Relaxed structures: V2TaMoS8

Biaxial strain was applied to V2TaMoS8 in the (0001) plane. Positive strain is tensile. The atoms and the rest of the lattice relaxed, so that the only stress is the imposed one.

V2TaMoS8 (P-6m2), +0.75% biaxial strain in the (0001) plane, spin-polarized, relaxed in PBE+D3(BJ) (GPAW):
{"group": "P-6m2", "cell": {"a": 3.214, "c": 23.606}, "sites": [["Mo", "1a", 0, 0, 0], ["S", "2g", 0, 0, 0.1868], ["S", "2g", 0, 0, 0.3114], ["S", "2h", "1/3", "2/3", 0.0654], ["S", "2h", "1/3", "2/3", 0.4322], ["Ta", "1b", 0, 0, 0.5], ["V", "2h", "1/3", "2/3", 0.2491]]}

V2TaMoS8 (P-6m2), +1.5% biaxial strain in the (0001) plane, spin-polarized, relaxed in PBE+D3(BJ) (GPAW):
{"group": "P-6m2", "cell": {"a": 3.238, "c": 23.523}, "sites": [["Mo", "1a", 0, 0, 0], ["S", "2g", 0, 0, 0.1868], ["S", "2g", 0, 0, 0.3113], ["S", "2h", "1/3", "2/3", 0.0653], ["S", "2h", "1/3", "2/3", 0.4324], ["Ta", "1b", 0, 0, 0.5], ["V", "2h", "1/3", "2/3", 0.2492]]}

V2TaMoS8 (P-6m2), +2.25% biaxial strain in the (0001) plane, spin-polarized, relaxed in PBE+D3(BJ) (GPAW):
{"group": "P-6m2", "cell": {"a": 3.262, "c": 23.426}, "sites": [["Mo", "1a", 0, 0, 0], ["S", "2g", 0, 0, 0.1869], ["S", "2g", 0, 0, 0.3113], ["S", "2h", "1/3", "2/3", 0.0652], ["S", "2h", "1/3", "2/3", 0.4325], ["Ta", "1b", 0, 0, 0.5], ["V", "2h", "1/3", "2/3", 0.2492]]}

V2TaMoS8 (P-6m2), +2.25% biaxial strain in the (0001) plane, other dimensions held, spin-polarized, relaxed in PBE+D3(BJ) (GPAW):
{"group": "P-6m2", "cell": {"a": 3.262, "c": 23.675}, "sites": [["Mo", "1a", 0, 0, 0], ["S", "2g", 0, 0, 0.1874], ["S", "2g", 0, 0, 0.3108], ["S", "2h", "1/3", "2/3", 0.0646], ["S", "2h", "1/3", "2/3", 0.4331], ["Ta", "1b", 0, 0, 0.5], ["V", "2h", "1/3", "2/3", 0.2492]]}
